Relaxed structures: HfTaN2

In HfTaN2, one N atom in 18 was replaced by P or Se. All runs used one cell of 36 atoms, in which the atoms and the lattice relaxed.

P substituting for N in HfTaN2 (P-6m2), 1 in 18, relaxed in PBEsol (VASP):
{"group": "R3m", "cell": {"a": 9.142, "c": 16.656}, "sites": [["Hf", "9b", 0.2157, 0.4314, 0.5045], ["Hf", "9b", 0.2208, 0.1104, 0.4995], ["Hf", "9b", 0.2215, 0.1107, 0.1661], ["N", "3a", 0, 0, 0.0811], ["N", "3a", 0, 0, 0.2528], ["N", "3a", 0, 0, 0.4136], ["N", "3a", 0, 0, 0.583], ["N", "3a", 0, 0, 0.922], ["N", "18c", 0.0006, 0.3358, 0.7472], ["N", "18c", 0.0063, 0.3387, 0.9193], ["P", "3a", 0, 0, 0.7481], ["Ta", "9b", 0.0981, 0.549, 0.3293], ["Ta", "9b", 0.1105, 0.2209, 0.3335], ["Ta", "9b", 0.111, 0.2221, 0.0007]]}

Se substituting for N in HfTaN2 (P-6m2), 1 in 18, relaxed in PBEsol (VASP):
{"group": "R3m", "cell": {"a": 9.146, "c": 16.785}, "sites": [["Hf", "9b", 0.2134, 0.4268, 0.5072], ["Hf", "9b", 0.22, 0.11, 0.4986], ["Hf", "9b", 0.2215, 0.1107, 0.1659], ["N", "3a", 0, 0, 0.0811], ["N", "3a", 0, 0, 0.253], ["N", "3a", 0, 0, 0.4131], ["N", "3a", 0, 0, 0.5826], ["N", "3a", 0, 0, 0.9222], ["N", "18c", 0.0008, 0.3338, 0.747], ["N", "18c", 0.0075, 0.3397, 0.9194], ["Se", "3a", 0, 0, 0.7487], ["Ta", "9b", 0.0935, 0.5468, 0.3269], ["Ta", "9b", 0.1107, 0.2214, 0.3338], ["Ta", "9b", 0.1109, 0.2218, 0.0012]]}

Se substituting for N in HfTaN2 (P-6m2), 1 in 18, relaxed in r2SCAN (VASP):
{"group": "R3m", "cell": {"a": 9.182, "c": 16.945}, "sites": [["Hf", "9b", 0.2129, 0.4259, 0.5069], ["Hf", "9b", 0.2192, 0.1096, 0.4986], ["Hf", "9b", 0.2212, 0.1106, 0.1661], ["N", "3a", 0, 0, 0.0813], ["N", "3a", 0, 0, 0.253], ["N", "3a", 0, 0, 0.413], ["N", "3a", 0, 0, 0.5821], ["N", "3a", 0, 0, 0.9226], ["N", "18c", 0.0013, 0.3345, 0.7471], ["N", "18c", 0.0067, 0.3387, 0.9192], ["Se", "3a", 0, 0, 0.7488], ["Ta", "9b", 0.0935, 0.5467, 0.3272], ["Ta", "9b", 0.1106, 0.2212, 0.3336], ["Ta", "9b", 0.1107, 0.2214, 0.0012]]}
